Relaxed structures: In3Al2P3As2

In In3Al2P3As2, every As atom was replaced by N or Sb. Each began in the structure of In3Al2P3As2, and the atoms and the lattice relaxed within its symmetry.

In3Al2P3N2 (R3m), unstable to distortion according to a learned potential, relaxed in PBEsol:
{"group": "R3m", "cell": {"a": 3.743, "c": 47.079}, "sites": [["Al", "3a", 0, 0, 0.0105], ["Al", "3a", 0, 0, 0.3938], ["In", "3a", 0, 0, 0.1932], ["In", "3a", 0, 0, 0.605], ["In", "3a", 0, 0, 0.801], ["N", "3a", 0, 0, 0.0506], ["N", "3a", 0, 0, 0.8468], ["P", "3a", 0, 0, 0.2473], ["P", "3a", 0, 0, 0.4435], ["P", "3a", 0, 0, 0.6584]]}

In3Al2P3Sb2 (R3m), relaxed in r2SCAN:
{"group": "R3m", "cell": {"a": 4.239, "c": 52.253}, "sites": [["Al", "3a", 0, 0, 0.4005], ["Al", "3a", 0, 0, 0.9978], ["In", "3a", 0, 0, 0.205], ["In", "3a", 0, 0, 0.6028], ["In", "3a", 0, 0, 0.7949], ["P", "3a", 0, 0, 0.2536], ["P", "3a", 0, 0, 0.4457], ["P", "3a", 0, 0, 0.6521], ["Sb", "3a", 0, 0, 0.0488], ["Sb", "3a", 0, 0, 0.8488]]}

In3Al2P3Sb2 (R3m), relaxed in PBEsol:
{"group": "R3m", "cell": {"a": 4.221, "c": 52.037}, "sites": [["Al", "3a", 0, 0, 0.4005], ["Al", "3a", 0, 0, 0.9975], ["In", "3a", 0, 0, 0.2052], ["In", "3a", 0, 0, 0.6029], ["In", "3a", 0, 0, 0.7947], ["P", "3a", 0, 0, 0.2538], ["P", "3a", 0, 0, 0.4458], ["P", "3a", 0, 0, 0.6522], ["Sb", "3a", 0, 0, 0.0487], ["Sb", "3a", 0, 0, 0.8487]]}

In3Al2P3Sb2 (R3m), held on the lattice of In3Al2P3As2, relaxed in r2SCAN:
{"group": "R3m", "cell": {"a": 4.108, "c": 50.475}, "sites": [["Al", "3a", 0, 0, 0.4003], ["Al", "3a", 0, 0, 0.9973], ["In", "3a", 0, 0, 0.2053], ["In", "3a", 0, 0, 0.603], ["In", "3a", 0, 0, 0.7947], ["P", "3a", 0, 0, 0.2541], ["P", "3a", 0, 0, 0.4458], ["P", "3a", 0, 0, 0.6527], ["Sb", "3a", 0, 0, 0.0484], ["Sb", "3a", 0, 0, 0.8484]]}

In3Al2P3Sb2 (R3m), held on the lattice of In3Al2P3As2, relaxed in PBEsol:
{"group": "R3m", "cell": {"a": 4.096, "c": 50.276}, "sites": [["Al", "3a", 0, 0, 0.003], ["Al", "3a", 0, 0, 0.5998], ["In", "3a", 0, 0, 0.2056], ["In", "3a", 0, 0, 0.3967], ["In", "3a", 0, 0, 0.7944], ["P", "3a", 0, 0, 0.3471], ["P", "3a", 0, 0, 0.5541], ["P", "3a", 0, 0, 0.7457], ["Sb", "3a", 0, 0, 0.1517], ["Sb", "3a", 0, 0, 0.9518]]}
